Relaxed structures: TaNb3Mo2

Shear strain was applied to TaNb3Mo2 between [0001] and [1-100]. The strain is the decrease of the right angle between them, in hundredths of a radian. Indices refer to the conventional cell of the ordered crystal (P-3m1). On the cubic axes of the simpler crystal in which Nb, Mo and Ta aren't told apart, [0001] is of the type <111> and [1-100] is of the type <211>. Only the atoms relaxed in the strained cells.

TaNb3Mo2 (P-3m1), +0.75% shear strain between [0001] and [1-100], relaxed in PBEsol (GPAW):
{"group": "C2/m", "cell": {"a": 7.909, "b": 4.566, "c": 5.532, "beta": 90.43}, "sites": [["Mo", "4i", 0.1667, 0.5, 0.1694], ["Nb", "2a", 0, 0, 0], ["Nb", "4i", 0.1667, 0.5, 0.6729], ["Ta", "2c", 0, 0, 0.5]]}

TaNb3Mo2 (P-3m1), +1.5% shear strain between [0001] and [1-100], relaxed in PBEsol (GPAW):
{"group": "C2/m", "cell": {"a": 7.909, "b": 4.566, "c": 5.532, "beta": 90.86}, "sites": [["Mo", "4i", 0.1667, 0.5, 0.1694], ["Nb", "2a", 0, 0, 0], ["Nb", "4i", 0.1668, 0.5, 0.6729], ["Ta", "2c", 0, 0, 0.5]]}

TaNb3Mo2 (P-3m1), +2.25% shear strain between [0001] and [1-100], relaxed in PBEsol (GPAW):
{"group": "C2/m", "cell": {"a": 7.91, "b": 4.566, "c": 5.532, "beta": 91.29}, "sites": [["Mo", "4i", 0.1667, 0.5, 0.1694], ["Nb", "2a", 0, 0, 0], ["Nb", "4i", 0.1669, 0.5, 0.6729], ["Ta", "2c", 0, 0, 0.5]]}
